Relaxed structures: K3NaCl4

In K3NaCl4, every Na atom was replaced by Rb or Ag. Each began in the structure of K3NaCl4, and the atoms and the lattice relaxed within its symmetry.

K3NaCl4 (Cmmm), relaxed in PBEsol (our DFT code):
{"group": "Cmmm", "cell": {"a": 8.635, "b": 12.188, "c": 4.308}, "sites": [["Cl", "4h", 0.2336, 0.5, 0.5], ["Cl", "4i", 0, 0.2596, 0], ["K", "2a", 0, 0, 0], ["K", "4f", 0.25, 0.25, 0.5], ["Na", "2b", 0, 0.5, 0]]}

K3NaCl4 (Cmmm), relaxed in r2SCAN+D4 (our DFT code):
{"group": "Cmmm", "cell": {"a": 8.667, "b": 12.223, "c": 4.317}, "sites": [["Cl", "4h", 0.2324, 0.5, 0.5], ["Cl", "4i", 0, 0.2603, 0], ["K", "2a", 0, 0, 0], ["K", "4f", 0.25, 0.25, 0.5], ["Na", "2b", 0, 0.5, 0]]}

K3NaCl4 (Cmmm), relaxed in optB88-vdW (SIESTA):
{"group": "Cmmm", "cell": {"a": 8.647, "b": 12.207, "c": 4.316}, "sites": [["Cl", "4h", 0.2332, 0.5, 0.5], ["Cl", "4i", 0, 0.2594, 0], ["K", "2a", 0, 0, 0], ["K", "4f", 0.25, 0.25, 0.5], ["Na", "2b", 0, 0.5, 0]]}

K3RbCl4 (Cmmm), relaxed in r2SCAN (our DFT code):
{"group": "Cmmm", "cell": {"a": 9.026, "b": 12.756, "c": 4.506}, "sites": [["Cl", "4h", 0.241, 0, 0.5], ["Cl", "4i", 0, 0.2457, 0], ["K", "2a", 0, 0, 0], ["K", "4f", 0.25, 0.25, 0.5], ["Rb", "2b", 0, 0.5, 0]]}

K3RbCl4 (Cmmm), relaxed in PBEsol (our DFT code):
{"group": "Cmmm", "cell": {"a": 8.946, "b": 12.646, "c": 4.469}, "sites": [["Cl", "4h", 0.2416, 0, 0.5], ["Cl", "4i", 0, 0.246, 0], ["K", "2a", 0, 0, 0], ["K", "4f", 0.25, 0.25, 0.5], ["Rb", "2b", 0, 0.5, 0]]}

K3RbCl4 (Cmmm), relaxed in optB88-vdW (SIESTA):
{"group": "Cmmm", "cell": {"a": 8.943, "b": 12.643, "c": 4.47}, "sites": [["Cl", "4h", 0.241, 0, 0.5], ["Cl", "4i", 0, 0.2455, 0], ["K", "2a", 0, 0, 0], ["K", "4f", 0.25, 0.25, 0.5], ["Rb", "2b", 0, 0.5, 0]]}

K3AgCl4 (Cmmm), unstable to distortion according to a learned potential, relaxed in PBEsol (our DFT code):
{"group": "Cmmm", "cell": {"a": 8.431, "b": 11.931, "c": 4.347}, "sites": [["Ag", "2b", 0, 0.5, 0], ["Cl", "4h", 0.2342, 0.5, 0.5], ["Cl", "4i", 0, 0.2754, 0], ["K", "2a", 0, 0, 0], ["K", "4f", 0.25, 0.25, 0.5]]}

K3AgCl4 (Cmmm), unstable to distortion according to a learned potential, relaxed in r2SCAN+D4 (our DFT code):
{"group": "Cmmm", "cell": {"a": 8.526, "b": 12.088, "c": 4.315}, "sites": [["Ag", "2b", 0, 0.5, 0], ["Cl", "4h", 0.2282, 0.5, 0.5], ["Cl", "4i", 0, 0.2645, 0], ["K", "2a", 0, 0, 0], ["K", "4f", 0.25, 0.25, 0.5]]}

K3AgCl4 (Cmmm), unstable to distortion according to a learned potential, relaxed in optB88-vdW (SIESTA):
{"group": "Cmmm", "cell": {"a": 8.428, "b": 12.082, "c": 4.334}, "sites": [["Ag", "2b", 0, 0.5, 0], ["Cl", "4h", 0.228, 0.5, 0.5], ["Cl", "4i", 0, 0.2602, 0], ["K", "2a", 0, 0, 0], ["K", "4f", 0.25, 0.25, 0.5]]}

K3AgCl4 (Cmmm), held on the lattice of K3NaCl4, relaxed in r2SCAN (our DFT code):
{"group": "Cmmm", "cell": {"a": 8.699, "b": 12.268, "c": 4.334}, "sites": [["Ag", "2b", 0, 0.5, 0], ["Cl", "4h", 0.2268, 0.5, 0.5], ["Cl", "4i", 0, 0.2641, 0], ["K", "2a", 0, 0, 0], ["K", "4f", 0.25, 0.25, 0.5]]}

K3AgCl4 (Cmmm), held on the lattice of K3NaCl4, relaxed in PBEsol (our DFT code):
{"group": "Cmmm", "cell": {"a": 8.635, "b": 12.188, "c": 4.308}, "sites": [["Ag", "2b", 0, 0.5, 0], ["Cl", "4h", 0.225, 0.5, 0.5], ["Cl", "4i", 0, 0.2691, 0], ["K", "2a", 0, 0, 0], ["K", "4f", 0.25, 0.25, 0.5]]}

K3AgCl4 (Cmmm), held on the lattice of K3NaCl4, relaxed in optB88-vdW (SIESTA):
{"group": "Cmmm", "cell": {"a": 8.648, "b": 12.206, "c": 4.317}, "sites": [["Ag", "2b", 0, 0.5, 0], ["Cl", "4h", 0.2271, 0.5, 0.5], ["Cl", "4i", 0, 0.2594, 0], ["K", "2a", 0, 0, 0], ["K", "4f", 0.25, 0.25, 0.5]]}
